Tetragonal TeMoO6 from first principles

TeMoO6 was modelled from WMoO6 (P4212; itself made from WO3 by substitution) by replacing W by Te.

The geometry is from LDA (our DFT code, 420 eV cutoff) under symmetry constraints. Single-point runs followed with the hybrid HSE06 (our DFT code). Values from the machine-learned potential MACE-MPA-0 follow a separate relaxation.

Computing times, on virtual CPUs of a shared Intel Xeon (Granite Rapids) server
Method | k-points | One run
LDA (our DFT code) | 6×6×4 | 77 s on 1 CPU
r2SCAN (our DFT code) | 6×6×4 | 64 s on 1 CPU
HSE06 (our DFT code) | 4×4×2 | 1.7 min on 4 CPUs
MACE-MPA-0 | n/a | under 1 s on 1 CPU
One run is the wall time to compute the 16-atom cell from scratch, at fixed geometry with those k-points, plus any analysis of its bands, orbitals and charges, which differs between methods.

A machine-learned potential finds that this structure, once disturbed, distorts and gains at least 53 meV per atom. Spin-orbit coupling is left out of the properties listed below, though the crystal holds Te.

The crystal is tetragonal (P4/mbm). Its primitive cell in extended XYZ format, in Å:
16
Lattice="5.178 0 0 0 5.178 0 0 0 7.5275" pbc="T T T"
O 1.665 1.665 3.764
O 4.186 4.186 0
O 1.597 3.581 0
O 0.992 0.992 0
O 4.254 0.924 3.764
O 3.513 3.513 3.764
O 0.924 4.254 3.764
O 3.581 1.597 0
O 0 2.589 5.654
O 2.589 0 1.874
O 0 2.589 1.874
O 2.589 0 5.654
Mo 0 2.589 7.527
Mo 2.589 0 0
Te 0 2.589 3.764
Te 2.589 0 3.764

At 0 K, LDA finds it unstable, with imaginary vibration at the zone centre (down to 319i cm⁻¹).

Property | Method and value
Band gap (eV) | LDA gives 0.35, HSE06 gives 1.40
Formation energy (eV/atom) | LDA gives −1.620
Volume per atom (Å³) | LDA gives 12.61, MACE-MPA-0 gives 13.53
Highest TO phonon at Γ (cm⁻¹) | LDA gives 997, MACE-MPA-0 gives 989

In LDA the gap is nearly direct; the valence edge is mainly O p; the conduction edge is mainly Mo d. Local-orbital PBEsol in the program CP2K disagrees on the formation energy, giving −1.114 eV/atom.